Computed properties of CsTlP2S6 (Imm2)

The starting structure is that of TlPS3 (Immm), with half of the Tl replaced by Cs in one ordered arrangement.

Method
The geometry is from PBEsol (GPAW, 550 eV cutoff) under symmetry constraints. Values from the machine-learned potential PET-OMat-S follow a separate relaxation.

Computing times, on virtual CPUs of a shared server
Method | k-points | One run
PBEsol (GPAW) | 5×5×5 | 3.9 min on 2 CPUs
PET-OMat-S | n/a | under 1 s on 1 CPU
One run is the wall time to compute the 10-atom cell from scratch, at fixed geometry with those k-points, plus any analysis of its bands, orbitals and charges, which differs between methods.

Spin-orbit coupling is left out of the properties listed below, though the crystal holds Tl. The formation energy's elemental references include orthorhombic P and the S8 molecule.

Structure
data_CsTlP2S6
_symmetry_space_group_name_H-M 'Imm2'
_symmetry_Int_Tables_number 44
_cell_length_a 7.078
_cell_length_b 9.063
_cell_length_c 8.343
_cell_angle_alpha 90
_cell_angle_beta 90
_cell_angle_gamma 90
loop_
_atom_site_label
_atom_site_fract_x
_atom_site_fract_y
_atom_site_fract_z
P1 0 0.3366 0.0075
S1 0.2378 0.2201 0.0078
S2 0 0.5 0.1947
S3 0.5 0 0.3201
Cs1 0 0 0.7117
Tl1 0 0 0.2274

Tl has 4 S at 3.19 Å; P has 4 S at 1.99 to 2.15 Å.

Stability
At 0 K, PBEsol finds no imaginary vibration at the zone centre, though PBEsol in the program VASP finds a vibration that is very soft or unstable.

Properties
Property | PBEsol | PET-OMat-S
Band gap (eV) | 1.61 | n/a
Formation energy (eV/atom) | −0.525 | −0.543
Volume per atom (Å³) | 26.76 | 31.94
Bulk modulus (GPa) | 10 | n/a
Harmonic-mean electron mass (m_e) | 0.740 | n/a
Shear modulus (GPa) | 5 | n/a
Debye temperature from elasticity (K) | 127 | n/a

In PBEsol the gap is direct; the valence edge is mainly S p; the conduction edge is mainly S p, P s and P p.